Relaxed structures: Ga2AsP

Biaxial strain was applied to Ga2AsP in the (001) plane. Positive strain is tensile. The atoms and the rest of the lattice relaxed, so that the only stress is the imposed one.

Ga2AsP (P-4m2), relaxed in rSCAN (GPAW):
{"group": "P-4m2", "cell": {"a": 3.944, "c": 5.576}, "sites": [["As", "1a", 0, 0, 0], ["Ga", "2g", 0, 0.5, 0.258], ["P", "1c", 0.5, 0.5, 0.5]]}

Ga2AsP (P-4m2), +1% biaxial strain in the (001) plane, relaxed in PBE (VASP):
{"group": "P-4m2", "cell": {"a": 4.016, "c": 5.577}, "sites": [["As", "1a", 0, 0, 0], ["Ga", "2g", 0, 0.5, 0.2592], ["P", "1c", 0.5, 0.5, 0.5]]}

Ga2AsP (P-4m2), +1% biaxial strain in the (001) plane, relaxed in PBEsol (GPAW):
{"group": "P-4m2", "cell": {"a": 3.99, "c": 5.529}, "sites": [["As", "1a", 0, 0, 0], ["Ga", "2g", 0, 0.5, 0.2583], ["P", "1c", 0.5, 0.5, 0.5]]}

Ga2AsP (P-4m2), +1% biaxial strain in the (001) plane, relaxed in rSCAN (GPAW):
{"group": "P-4m2", "cell": {"a": 3.983, "c": 5.526}, "sites": [["As", "1a", 0, 0, 0], ["Ga", "2g", 0, 0.5, 0.258], ["P", "1c", 0.5, 0.5, 0.5]]}

Ga2AsP (P-4m2), +2% biaxial strain in the (001) plane, relaxed in PBE (VASP):
{"group": "P-4m2", "cell": {"a": 4.056, "c": 5.529}, "sites": [["As", "1a", 0, 0, 0], ["Ga", "2g", 0, 0.5, 0.2592], ["P", "1c", 0.5, 0.5, 0.5]]}

Ga2AsP (P-4m2), +2% biaxial strain in the (001) plane, relaxed in PBEsol (GPAW):
{"group": "P-4m2", "cell": {"a": 4.03, "c": 5.475}, "sites": [["As", "1a", 0, 0, 0], ["Ga", "2g", 0, 0.5, 0.2583], ["P", "1c", 0.5, 0.5, 0.5]]}

Ga2AsP (P-4m2), +2% biaxial strain in the (001) plane, relaxed in rSCAN (GPAW):
{"group": "P-4m2", "cell": {"a": 4.023, "c": 5.476}, "sites": [["As", "1a", 0, 0, 0], ["Ga", "2g", 0, 0.5, 0.258], ["P", "1c", 0.5, 0.5, 0.5]]}

Ga2AsP (P-4m2), +3% biaxial strain in the (001) plane, relaxed in PBE (VASP):
{"group": "P-4m2", "cell": {"a": 4.096, "c": 5.48}, "sites": [["As", "1a", 0, 0, 0], ["Ga", "2g", 0, 0.5, 0.2592], ["P", "1c", 0.5, 0.5, 0.5]]}

Ga2AsP (P-4m2), +3% biaxial strain in the (001) plane, relaxed in PBEsol (GPAW):
{"group": "P-4m2", "cell": {"a": 4.069, "c": 5.421}, "sites": [["As", "1a", 0, 0, 0], ["Ga", "2g", 0, 0.5, 0.2583], ["P", "1c", 0.5, 0.5, 0.5]]}

Ga2AsP (P-4m2), +3% biaxial strain in the (001) plane, relaxed in rSCAN (GPAW):
{"group": "P-4m2", "cell": {"a": 4.062, "c": 5.424}, "sites": [["As", "1a", 0, 0, 0], ["Ga", "2g", 0, 0.5, 0.258], ["P", "1c", 0.5, 0.5, 0.5]]}

Ga2AsP (P-4m2), +3% biaxial strain in the (001) plane, other dimensions held, relaxed in PBE (VASP):
{"group": "P-4m2", "cell": {"a": 4.096, "c": 5.623}, "sites": [["As", "1a", 0, 0, 0], ["Ga", "2g", 0, 0.5, 0.259], ["P", "1c", 0.5, 0.5, 0.5]]}

Ga2AsP (P-4m2), +3% biaxial strain in the (001) plane, other dimensions held, relaxed in PBEsol (GPAW):
{"group": "P-4m2", "cell": {"a": 4.069, "c": 5.58}, "sites": [["As", "1a", 0, 0, 0], ["Ga", "2g", 0, 0.5, 0.2581], ["P", "1c", 0.5, 0.5, 0.5]]}

Ga2AsP (P-4m2), +3% biaxial strain in the (001) plane, other dimensions held, relaxed in rSCAN (GPAW):
{"group": "P-4m2", "cell": {"a": 4.062, "c": 5.576}, "sites": [["As", "1a", 0, 0, 0], ["Ga", "2g", 0, 0.5, 0.2579], ["P", "1c", 0.5, 0.5, 0.5]]}
